Computed properties of ScHf4Zn5 (P4/mmm)

The starting structure is a calculated one from the Alexandria database (agm003645104).

Method
The geometry is from r2SCAN (our DFT code, 500 eV cutoff) under symmetry constraints. Single-point runs followed with the hybrid HSE06 (our DFT code). Values from PBEsol (our DFT code) and the machine-learned potential PET-OMat-S follow a separate relaxation.

Computing times, on virtual CPUs of a shared AMD EPYC server
Method | k-points | One run
r2SCAN (our DFT code) | 10×10×2 | 75 s on 1 CPU
r2SCAN (VASP) | 10×10×2 | not given
PBEsol (our DFT code) | 10×10×2 | 58 s on 1 CPU
r2SCAN+SOC (our DFT code) | 10×10×2 | 2.2 min on 2 CPUs
HSE06 (our DFT code) | 10×10×2 | 50 s on 8 CPUs
HISS (our DFT code) | 10×10×2 | 44 s on 8 CPUs
PET-OMat-S | n/a | under 1 s on 1 CPU
One run is the wall time to compute the 10-atom cell from scratch, at fixed geometry with those k-points, plus any analysis of its bands, orbitals and charges, which differs between methods.

HSE06 tends to make a metal's bands too wide and its moments too large, so a GGA is often nearer to measurement. The density of states is a broadened average over interpolated bands, and can be 20% or more from the value at the Fermi level itself.

Properties
Property | r2SCAN | HSE06 | PBEsol | PET-OMat-S
Formation energy (eV/atom) | −0.266 | n/a | −0.246 | −0.234
Volume per atom (Å³) | 17.77 | n/a | 17.39 | 18.13
Bulk modulus (GPa) | n/a | n/a | 117 | 105
Density of states at E_F (states/eV per atom) | 0.48 | 0.36 | 0.52 | n/a
Shear modulus (GPa) | n/a | n/a | 51 | 42
Debye temperature from elasticity (K) | n/a | n/a | 284 | 262
Highest phonon at Γ (cm⁻¹) | n/a | n/a | 220 | 210

It has no band gap in r2SCAN. It has none in HSE06 or HISS either.

Stability
At 0 K, PBEsol finds no imaginary vibration at the zone centre.

Structure
data_ScHf4Zn5
_symmetry_space_group_name_H-M 'P4/mmm'
_symmetry_Int_Tables_number 123
_cell_length_a 3.278
_cell_length_b 3.278
_cell_length_c 16.539
_cell_angle_alpha 90
_cell_angle_beta 90
_cell_angle_gamma 90
loop_
_atom_site_label
_atom_site_fract_x
_atom_site_fract_y
_atom_site_fract_z
Sc1 0 0 0
Zn1 0.5 0.5 0.5
Zn2 0.5 0.5 0.1011
Zn3 0.5 0.5 0.3011
Hf1 0 0 0.2014
Hf2 0 0 0.4006